Relaxed structures: Ta2Mo4C3

Biaxial strain was applied to Ta2Mo4C3 in the (001) plane. Positive strain is tensile. Indices refer to the conventional cell of the ordered crystal (C2/m). The atoms and the rest of the lattice relaxed, so that the only stress is the imposed one.

Ta2Mo4C3 (C2/m), relaxed in r2SCAN (VASP):
{"group": "C2/m", "cell": {"a": 10.875, "b": 3.071, "c": 7.134, "beta": 102.04}, "sites": [["C", "2b", 0, 0.5, 0], ["C", "4i", 0.1669, 0, 0.3329], ["Mo", "4i", 0.0277, 0, 0.8094], ["Mo", "4i", 0.1919, 0.5, 0.1357], ["Ta", "4i", 0.1357, 0.5, 0.5319]]}

Ta2Mo4C3 (C2/m), relaxed in PBEsol (GPAW):
{"group": "C2/m", "cell": {"a": 10.807, "b": 3.05, "c": 7.086, "beta": 102.07}, "sites": [["C", "2b", 0, 0.5, 0], ["C", "4i", 0.1667, 0, 0.3317], ["Mo", "4i", 0.0273, 0, 0.8093], ["Mo", "4i", 0.1919, 0.5, 0.1358], ["Ta", "4i", 0.1358, 0.5, 0.532]]}

Ta2Mo4C3 (C2/m), -0.8% biaxial strain in the (001) plane, relaxed in r2SCAN (VASP):
{"group": "C2/m", "cell": {"a": 10.789, "b": 3.046, "c": 7.18, "beta": 101.96}, "sites": [["C", "2b", 0, 0.5, 0], ["C", "4i", 0.1668, 0, 0.3327], ["Mo", "4i", 0.0285, 0, 0.8102], ["Mo", "4i", 0.1926, 0.5, 0.1366], ["Ta", "4i", 0.1351, 0.5, 0.5311]]}

Ta2Mo4C3 (C2/m), -0.8% biaxial strain in the (001) plane, relaxed in PBEsol (GPAW):
{"group": "C2/m", "cell": {"a": 10.721, "b": 3.026, "c": 7.132, "beta": 101.99}, "sites": [["C", "2b", 0, 0.5, 0], ["C", "4i", 0.1666, 0, 0.3315], ["Mo", "4i", 0.0282, 0, 0.8101], ["Mo", "4i", 0.1926, 0.5, 0.1367], ["Ta", "4i", 0.1352, 0.5, 0.5312]]}

Ta2Mo4C3 (C2/m), -1.6% biaxial strain in the (001) plane, relaxed in r2SCAN (VASP):
{"group": "C2/m", "cell": {"a": 10.702, "b": 3.021, "c": 7.224, "beta": 101.88}, "sites": [["C", "2b", 0, 0.5, 0], ["C", "4i", 0.1667, 0, 0.3324], ["Mo", "4i", 0.0293, 0, 0.8107], ["Mo", "4i", 0.1933, 0.5, 0.1374], ["Ta", "4i", 0.1345, 0.5, 0.5304]]}

Ta2Mo4C3 (C2/m), -1.6% biaxial strain in the (001) plane, relaxed in PBEsol (GPAW):
{"group": "C2/m", "cell": {"a": 10.634, "b": 3.001, "c": 7.177, "beta": 101.9}, "sites": [["C", "2b", 0, 0.5, 0], ["C", "4i", 0.1665, 0, 0.3312], ["Mo", "4i", 0.029, 0, 0.8107], ["Mo", "4i", 0.1933, 0.5, 0.1375], ["Ta", "4i", 0.1347, 0.5, 0.5305]]}

Ta2Mo4C3 (C2/m), -2.4% biaxial strain in the (001) plane, relaxed in r2SCAN (VASP):
{"group": "C2/m", "cell": {"a": 10.615, "b": 2.997, "c": 7.268, "beta": 101.79}, "sites": [["C", "2b", 0, 0.5, 0], ["C", "4i", 0.1667, 0, 0.3322], ["Mo", "4i", 0.0299, 0, 0.8112], ["Mo", "4i", 0.194, 0.5, 0.1381], ["Ta", "4i", 0.1341, 0.5, 0.5298]]}

Ta2Mo4C3 (C2/m), -2.4% biaxial strain in the (001) plane, relaxed in PBEsol (GPAW):
{"group": "C2/m", "cell": {"a": 10.548, "b": 2.977, "c": 7.222, "beta": 101.81}, "sites": [["C", "2b", 0, 0.5, 0], ["C", "4i", 0.1664, 0, 0.331], ["Mo", "4i", 0.0297, 0, 0.8113], ["Mo", "4i", 0.194, 0.5, 0.1381], ["Ta", "4i", 0.1342, 0.5, 0.5299]]}

Ta2Mo4C3 (C2/m), -2.4% biaxial strain in the (001) plane, other dimensions held, relaxed in r2SCAN (VASP):
{"group": "C2/m", "cell": {"a": 10.615, "b": 2.997, "c": 7.126, "beta": 101.76}, "sites": [["C", "2b", 0, 0.5, 0], ["C", "4i", 0.1667, 0, 0.3323], ["Mo", "4i", 0.0298, 0, 0.81], ["Mo", "4i", 0.1937, 0.5, 0.1362], ["Ta", "4i", 0.1343, 0.5, 0.5315]]}

Ta2Mo4C3 (C2/m), -2.4% biaxial strain in the (001) plane, other dimensions held, relaxed in PBEsol (GPAW):
{"group": "C2/m", "cell": {"a": 10.548, "b": 2.977, "c": 7.079, "beta": 101.79}, "sites": [["C", "2b", 0, 0.5, 0], ["C", "4i", 0.1665, 0, 0.3312], ["Mo", "4i", 0.0296, 0, 0.8099], ["Mo", "4i", 0.1938, 0.5, 0.1361], ["Ta", "4i", 0.1344, 0.5, 0.5317]]}
